Orthorhombic Ba2YTaF12 from first principles

Ba2YTaF12 was modelled from Sr2YTaF12 (C222; itself made from BaZrF6 by substitution) by replacing Sr by Ba.

Method
We optimised the atoms and lattice with plane-wave PBEsol in ABINIT, keeping the symmetry. We then ran the hybrid PBE0@PBE (GPAW) on the result. For comparison we relaxed it with the machine-learned potential PET-MAD-S 1.6.

Computing times, on virtual CPUs of a shared server
Method | k-points | One run
PBEsol (ABINIT) | 4×4×5 | 3.2 min on 16 CPUs
PBE0@PBE (GPAW) | 3×3×3 | not given
PET-MAD-S 1.6 | n/a | under 1 s on 1 CPU
One run is the wall time to compute the 16-atom cell from scratch, at fixed geometry with those k-points, plus any analysis of its bands, orbitals and charges, which differs between methods.

Properties
Band gap (eV): PBEsol gives 4.79, PBE0@PBE gives 8.13
Formation energy (eV/atom): PBEsol gives −3.741, PET-MAD-S 1.6 gives −4.075
Volume per atom (Å³): PBEsol gives 15.33, PET-MAD-S 1.6 gives 15.45

In PBEsol the gap is direct; the valence edge is mainly F p; the conduction edge is mainly Ta d.

Stability
At 0 K, PET-MAD-S 1.6 finds a vibration that is very soft or unstable.

Structure
The crystal is orthorhombic (C222). Its primitive cell in fractional coordinates:
a, b, c = 6.871, 6.871, 5.591 Å; α, β, γ = 90°, 90°, 111.7°
F 0.9524 0.1798 0.2456
F 0.0476 0.8202 0.2456
F 0.1798 0.9524 0.7544
F 0.8202 0.0476 0.7544
F 0.2981 0.1503 0.1407
F 0.7019 0.8497 0.1407
F 0.1503 0.2981 0.8593
F 0.8497 0.7019 0.8593
F 0.6819 0.4046 0.2602
F 0.3181 0.5954 0.2602
F 0.4046 0.6819 0.7398
F 0.5954 0.3181 0.7398
Ba 0 0.5 0.5519
Ba 0.5 0 0.4481
Y 0.5 0.5 0
Ta 0 0 0

Y has 8 F at 2.17 to 2.42 Å; Ta has 8 F at 1.95 to 2.08 Å.